ReMo2P3 (P-6m2)

This crystal was derived from WMo2P3 (P-6m2; itself made from MoP by substitution) by replacing W by Ta, then replacing Ta by Re.

Structure relaxed by PBE in the program VASP. Relaxed separately: the machine-learned potential PET-MAD-S 1.6.

Computing times, on virtual CPUs of a shared server
Method | k-points | One run
PBE (VASP) | 14×14×4 | 2.6 min on 1 CPU
TPSS (VASP) | 14×14×4 | 6.7 min on 4 CPUs
PET-MAD-S 1.6 | n/a | under 1 s on 1 CPU
One run is the wall time to compute the 6-atom cell from scratch, at fixed geometry with those k-points, plus any analysis of its bands, orbitals and charges, which differs between methods.

The density of states is a broadened average over interpolated bands, and can be 20% or more from the value at the Fermi level itself. The formation energy's elemental references include orthorhombic P.

data_ReMo2P3
_symmetry_space_group_name_H-M 'P-6m2'
_symmetry_Int_Tables_number 187
_cell_length_a 3.258
_cell_length_b 3.258
_cell_length_c 9.432
_cell_angle_alpha 90
_cell_angle_beta 90
_cell_angle_gamma 120
loop_
_atom_site_label
_atom_site_fract_x
_atom_site_fract_y
_atom_site_fract_z
P1 0 0 0.1645
P2 0 0 0.5
Mo1 0.6667 0.3333 0.3305
Re1 0.6667 0.3333 0

At 0 K, PBE finds no imaginary vibration at the zone centre.

Property | Method and value
Formation energy (eV/atom) | PBE gives −0.510, PET-MAD-S 1.6 gives −0.521
Volume per atom (Å³) | PBE gives 14.45, PET-MAD-S 1.6 gives 14.28
Bulk modulus (GPa) | PBE gives 231, PET-MAD-S 1.6 gives 219
Density of states at E_F (states/eV per atom) | PBE gives 0.33
Shear modulus (GPa) | PBE gives 123, PET-MAD-S 1.6 gives 134
Highest phonon at Γ (cm⁻¹) | PBE gives 415, PET-MAD-S 1.6 gives 446

It has no band gap in PBE, and the states at the Fermi level are mainly Mo d and Re d.